Relaxed structures: LiCd

In LiCd, every Cd atom was replaced by Al, Ga or Tl. Each began in the structure of LiCd, and the atoms and the lattice relaxed within its symmetry.

LiCd (Fd-3m), relaxed in rVV10 (VASP):
{"group": "Fd-3m", "origin": 2, "cell": {"a": 6.762}, "sites": [["Cd", "8b", 0.125, 0.125, 0.625], ["Li", "8a", 0.125, 0.125, 0.125]]}

LiCd (Fd-3m), relaxed in AM05 (SIESTA):
{"group": "Fd-3m", "origin": 2, "cell": {"a": 6.612}, "sites": [["Cd", "8b", 0.125, 0.125, 0.625], ["Li", "8a", 0.125, 0.125, 0.125]]}

LiAl (Fd-3m), relaxed in AM05 (SIESTA):
{"group": "Fd-3m", "origin": 2, "cell": {"a": 6.328}, "sites": [["Al", "8b", 0.125, 0.125, 0.625], ["Li", "8a", 0.125, 0.125, 0.125]]}

LiGa (Fd-3m), relaxed in AM05 (SIESTA):
{"group": "Fd-3m", "origin": 2, "cell": {"a": 6.188}, "sites": [["Ga", "8b", 0.125, 0.125, 0.625], ["Li", "8a", 0.125, 0.125, 0.125]]}

LiTl (Fd-3m), unstable to distortion according to a learned potential, relaxed in PBEsol (GPAW):
{"group": "Fd-3m", "origin": 2, "cell": {"a": 6.973}, "sites": [["Li", "8a", 0.125, 0.125, 0.125], ["Tl", "8b", 0.125, 0.125, 0.625]]}

LiTl (Fd-3m), unstable to distortion according to a learned potential, relaxed in rVV10 (VASP):
{"group": "Fd-3m", "origin": 2, "cell": {"a": 7.211}, "sites": [["Li", "8a", 0.125, 0.125, 0.125], ["Tl", "8b", 0.125, 0.125, 0.625]]}

LiTl (Fd-3m), unstable to distortion according to a learned potential, relaxed in r2SCAN (GPAW):
{"group": "Fd-3m", "origin": 2, "cell": {"a": 7.026}, "sites": [["Li", "8a", 0.125, 0.125, 0.125], ["Tl", "8b", 0.125, 0.125, 0.625]]}

LiTl (Fd-3m), unstable to distortion according to a learned potential, relaxed in AM05 (SIESTA):
{"group": "Fd-3m", "origin": 2, "cell": {"a": 7.068}, "sites": [["Li", "8a", 0.125, 0.125, 0.125], ["Tl", "8b", 0.125, 0.125, 0.625]]}

LiTl (Fd-3m), held on the lattice of LiCd, relaxed in PBEsol (GPAW):
{"group": "Fd-3m", "origin": 2, "cell": {"a": 6.598}, "sites": [["Li", "8a", 0.125, 0.125, 0.125], ["Tl", "8b", 0.125, 0.125, 0.625]]}

LiTl (Fd-3m), held on the lattice of LiCd, relaxed in r2SCAN (GPAW):
{"group": "Fd-3m", "origin": 2, "cell": {"a": 6.673}, "sites": [["Li", "8a", 0.125, 0.125, 0.125], ["Tl", "8b", 0.125, 0.125, 0.625]]}

LiTl (Fd-3m), held on the lattice of LiCd, relaxed in AM05 (SIESTA):
{"group": "Fd-3m", "origin": 2, "cell": {"a": 6.612}, "sites": [["Li", "8a", 0.125, 0.125, 0.125], ["Tl", "8b", 0.125, 0.125, 0.625]]}
